Relaxed structures: As2SSe2

One point defect at a time was put into As2SSe2: S-on-As antisite (next to 3 Se); Li interstitial. The perfect cell has 50 atoms. Its lattice was held, and the atoms relaxed.

As2SSe2 (P-1), relaxed in rVV10:
{"group": "P-1", "cell": {"a": 3.526, "b": 8.774, "c": 9.429, "alpha": 100.29, "beta": 100.58, "gamma": 97.73}, "sites": [["As", "2i", 0.3829, 0.6117, 0.7009], ["As", "2i", 0.401, 0.3039, 0.8832], ["S", "2i", 0.1636, 0.2971, 0.4288], ["Se", "2i", 0.2178, 0.8355, 0.2798], ["Se", "2i", 0.3375, 0.1685, 0.0866]]}

A neutral S-on-As antisite (next to 3 Se) in As2SSe2 (P-1), 50-atom cell, relaxed in rVV10:
50
Lattice="0.0331 -6.603 9.1993 8.7898 -2.5692 -7.7128 8.767 9.2797 -0.2937" pbc="T T T"
S 9.782 -1.193 -5.973
S 13.297 3.526 -5.428
As 14.949 4.896 -4.494
Se 11.733 0.273 -4.242
As 6.119 1.847 -3.044
As 9.552 1.867 -2.806
As 13.074 1.872 -2.71
As 11.406 7.424 -2.668
As 16.671 2.006 -2.288
S 7.75 3.329 -2.286
S 11.273 3.293 -2.178
As 6.053 -1.76 -2.059
As 9.614 -1.629 -1.9
Se 9.521 6.153 -1.691
S 15.135 3.432 -1.556
As 13.074 -1.741 -1.538
S 9.747 -5.961 -1.309
Se 2.476 0.373 -1.33
Se 6.026 0.464 -0.98
Se 4.245 -2.947 -0.861
Se 7.815 -2.907 -0.803
Se 9.579 0.543 -0.713
Se 13.096 0.529 -0.561
Se 11.183 -2.884 -0.464
Se 16.5 0.406 -0.291
Se 0.704 -0.814 1.01
Se 6.328 3.078 1.637
Se 9.996 3.111 1.633
Se 4.049 -0.201 1.867
Se 7.714 -0.266 1.951
Se 13.493 3.092 2.03
Se 11.278 -0.287 2.179
Se 8.273 -6.45 2.304
S 7.96 6.01 2.605
Se 14.773 -0.219 2.713
As 8.156 2.012 2.874
S 2.73 -3.212 2.96
As 11.577 1.973 3.135
S 6.302 -3.14 3.15
As 5.036 1.618 3.192
As 0.901 -1.728 3.3
S 9.806 -3.111 3.467
As 4.399 -1.774 3.743
As 6.44 -7.214 3.785
As 7.943 -1.688 3.959
As 11.459 -1.655 4.241
As 2.672 -4.814 5.81
As 7.78 0.824 6.28
S 4.329 -3.359 6.613
Se 5.985 -0.311 7.555

A neutral Li interstitial in As2SSe2 (P-1), 50-atom cell, relaxed in rVV10:
51
Lattice="0.0331 -6.603 9.1993 8.7898 -2.5692 -7.7128 8.767 9.2797 -0.2937" pbc="T T T"
Se 11.291 0.418 -6.719
S 13.047 3.248 -5.708
As 9.701 -0.917 -5.342
As 13.096 0.039 -5.059
As 14.74 4.698 -4.93
As 9.538 -4.309 -4.188
As 9.9 1.78 -2.767
S 7.88 3.123 -2.442
As 11.853 7.395 -2.373
As 13.468 2.051 -2.277
As 16.928 2.077 -2.202
S 11.469 3.355 -2.046
As 6.349 -2.543 -1.879
Se 6.773 -0.079 -1.774
Se 9.733 6.256 -1.745
As 9.748 -1.642 -1.599
As 13.299 -1.269 -1.556
S 15.158 3.515 -1.526
S 9.914 -5.904 -1.039
Se 2.931 0.334 -1.019
Se 9.979 0.616 -0.621
Se 11.648 -2.727 -0.439
Se 4.479 -2.825 -0.26
Se 8.14 -2.943 -0.209
Se 13.448 0.774 -0.197
Li 5.318 0.019 0.396
Se 6.162 2.874 1.015
Se 0.698 -0.601 1.366
Se 7.719 -0.279 1.79
Se 14.801 -0.605 2.203
Se 9.694 3.075 2.178
Se 11.256 -0.331 2.285
S 7.938 5.96 2.53
Se 3.879 0.14 2.572
Se 7.83 -6.404 2.73
As 7.572 1.952 2.832
Se 13.161 2.985 2.768
S 2.779 -3.081 3.233
S 9.562 -3.204 3.317
S 6.095 -2.982 3.312
As 11.17 1.704 3.6
As 6.17 -7.844 3.852
As 7.912 -1.633 3.889
As 11.32 -1.913 4.183
As 4.337 -1.755 4.322
As 6.35 -4.799 5.669
As 2.773 -4.902 6.087
As 8.269 1.046 6.077
S 4.593 -3.562 6.673
Se 6.293 -0.245 6.928
Se 8.193 3.068 7.41
